Relaxed structures: Y2Sc3Al2InN8

Shear strain was applied to Y2Sc3Al2InN8 between [100] and [010]. The strain is the decrease of the right angle between them, in hundredths of a radian. Indices refer to the conventional cell of the ordered crystal (Pmm2). Only the atoms relaxed in the strained cells.

Y2Sc3Al2InN8 (Pmm2), unstable to distortion according to a learned potential, relaxed in r2SCAN:
{"group": "Pmm2", "cell": {"a": 3.169, "b": 4.634, "c": 12.746}, "sites": [["Al", "1a", 0, 0, 0.2439], ["Al", "1d", 0.5, 0.5, 0.63], ["In", "1d", 0.5, 0.5, 0.8739], ["N", "1b", 0, 0.5, 0.0031], ["N", "1b", 0, 0.5, 0.2404], ["N", "1b", 0, 0.5, 0.5158], ["N", "1b", 0, 0.5, 0.7374], ["N", "1c", 0.5, 0, 0.1301], ["N", "1c", 0.5, 0, 0.3564], ["N", "1c", 0.5, 0, 0.6352], ["N", "1c", 0.5, 0, 0.8784], ["Sc", "1a", 0, 0, 0.0041], ["Sc", "1a", 0, 0, 0.7529], ["Sc", "1d", 0.5, 0.5, 0.1233], ["Y", "1a", 0, 0, 0.5061], ["Y", "1d", 0.5, 0.5, 0.3691]]}

Y2Sc3Al2InN8 (Pmm2), +1.8% shear strain between [100] and [010], relaxed in r2SCAN:
{"group": "P2", "cell": {"a": 3.169, "b": 12.746, "c": 4.634, "beta": 91.03}, "sites": [["Al", "1a", 0, 0.2439, 0], ["Al", "1d", 0.5, 0.63, 0.5], ["In", "1d", 0.5, 0.8739, 0.5], ["N", "1b", 0, 0.0031, 0.5], ["N", "1b", 0, 0.2404, 0.5], ["N", "1b", 0, 0.5158, 0.5], ["N", "1b", 0, 0.7374, 0.5], ["N", "1c", 0.5, 0.1301, 0], ["N", "1c", 0.5, 0.3564, 0], ["N", "1c", 0.5, 0.6352, 0], ["N", "1c", 0.5, 0.8784, 0], ["Sc", "1a", 0, 0.0041, 0], ["Sc", "1a", 0, 0.7529, 0], ["Sc", "1d", 0.5, 0.1233, 0.5], ["Y", "1a", 0, 0.5061, 0], ["Y", "1d", 0.5, 0.3691, 0.5]]}

Y2Sc3Al2InN8 (Pmm2), +1.8% shear strain between [100] and [010], relaxed in PBE:
{"group": "P2", "cell": {"a": 3.187, "b": 12.798, "c": 4.661, "beta": 91.03}, "sites": [["Al", "1a", 0, 0.2445, 0], ["Al", "1d", 0.5, 0.6292, 0.5], ["In", "1d", 0.5, 0.874, 0.5], ["N", "1b", 0, 0.0042, 0.5], ["N", "1b", 0, 0.2406, 0.5], ["N", "1b", 0, 0.5145, 0.5], ["N", "1b", 0, 0.7362, 0.5], ["N", "1c", 0.5, 0.1298, 0], ["N", "1c", 0.5, 0.3571, 0], ["N", "1c", 0.5, 0.6351, 0], ["N", "1c", 0.5, 0.8784, 0], ["Sc", "1a", 0, 0.0046, 0], ["Sc", "1a", 0, 0.753, 0], ["Sc", "1d", 0.5, 0.1235, 0.5], ["Y", "1a", 0, 0.5063, 0], ["Y", "1d", 0.5, 0.3691, 0.5]]}

Y2Sc3Al2InN8 (Pmm2), +3.6% shear strain between [100] and [010], relaxed in r2SCAN:
{"group": "P2", "cell": {"a": 3.169, "b": 12.746, "c": 4.635, "beta": 92.06}, "sites": [["Al", "1a", 0, 0.2439, 0], ["Al", "1d", 0.5, 0.63, 0.5], ["In", "1d", 0.5, 0.8739, 0.5], ["N", "1b", 0, 0.0031, 0.5], ["N", "1b", 0, 0.2404, 0.5], ["N", "1b", 0, 0.5158, 0.5], ["N", "1b", 0, 0.7374, 0.5], ["N", "1c", 0.5, 0.1301, 0], ["N", "1c", 0.5, 0.3564, 0], ["N", "1c", 0.5, 0.6352, 0], ["N", "1c", 0.5, 0.8784, 0], ["Sc", "1a", 0, 0.0041, 0], ["Sc", "1a", 0, 0.7529, 0], ["Sc", "1d", 0.5, 0.1233, 0.5], ["Y", "1a", 0, 0.5061, 0], ["Y", "1d", 0.5, 0.3691, 0.5]]}

Y2Sc3Al2InN8 (Pmm2), +3.6% shear strain between [100] and [010], relaxed in PBE:
{"group": "P2", "cell": {"a": 3.187, "b": 12.798, "c": 4.662, "beta": 92.06}, "sites": [["Al", "1a", 0, 0.2444, 0], ["Al", "1d", 0.5, 0.6292, 0.5], ["In", "1d", 0.5, 0.8741, 0.5], ["N", "1b", 0, 0.0042, 0.5], ["N", "1b", 0, 0.2406, 0.5], ["N", "1b", 0, 0.5145, 0.5], ["N", "1b", 0, 0.7363, 0.5], ["N", "1c", 0.5, 0.1297, 0], ["N", "1c", 0.5, 0.3571, 0], ["N", "1c", 0.5, 0.6351, 0], ["N", "1c", 0.5, 0.8784, 0], ["Sc", "1a", 0, 0.0046, 0], ["Sc", "1a", 0, 0.753, 0], ["Sc", "1d", 0.5, 0.1235, 0.5], ["Y", "1a", 0, 0.5063, 0], ["Y", "1d", 0.5, 0.3691, 0.5]]}

Y2Sc3Al2InN8 (Pmm2), +5.4% shear strain between [100] and [010], relaxed in r2SCAN:
{"group": "P2", "cell": {"a": 3.17, "b": 12.746, "c": 4.636, "beta": 93.09}, "sites": [["Al", "1a", 0, 0.2438, 0], ["Al", "1d", 0.5, 0.63, 0.5], ["In", "1d", 0.5, 0.874, 0.5], ["N", "1b", 0, 0.0031, 0.5], ["N", "1b", 0, 0.2404, 0.5], ["N", "1b", 0, 0.5158, 0.5], ["N", "1b", 0, 0.7375, 0.5], ["N", "1c", 0.5, 0.1301, 0], ["N", "1c", 0.5, 0.3564, 0], ["N", "1c", 0.5, 0.6352, 0], ["N", "1c", 0.5, 0.8784, 0], ["Sc", "1a", 0, 0.004, 0], ["Sc", "1a", 0, 0.7529, 0], ["Sc", "1d", 0.5, 0.1233, 0.5], ["Y", "1a", 0, 0.5061, 0], ["Y", "1d", 0.5, 0.3691, 0.5]]}

Y2Sc3Al2InN8 (Pmm2), +5.4% shear strain between [100] and [010], relaxed in PBE:
{"group": "P2", "cell": {"a": 3.188, "b": 12.798, "c": 4.663, "beta": 93.09}, "sites": [["Al", "1a", 0, 0.2444, 0], ["Al", "1d", 0.5, 0.6293, 0.5], ["In", "1d", 0.5, 0.8741, 0.5], ["N", "1b", 0, 0.0042, 0.5], ["N", "1b", 0, 0.2406, 0.5], ["N", "1b", 0, 0.5146, 0.5], ["N", "1b", 0, 0.7363, 0.5], ["N", "1c", 0.5, 0.1297, 0], ["N", "1c", 0.5, 0.3571, 0], ["N", "1c", 0.5, 0.635, 0], ["N", "1c", 0.5, 0.8784, 0], ["Sc", "1a", 0, 0.0046, 0], ["Sc", "1a", 0, 0.753, 0], ["Sc", "1d", 0.5, 0.1235, 0.5], ["Y", "1a", 0, 0.5063, 0], ["Y", "1d", 0.5, 0.3691, 0.5]]}
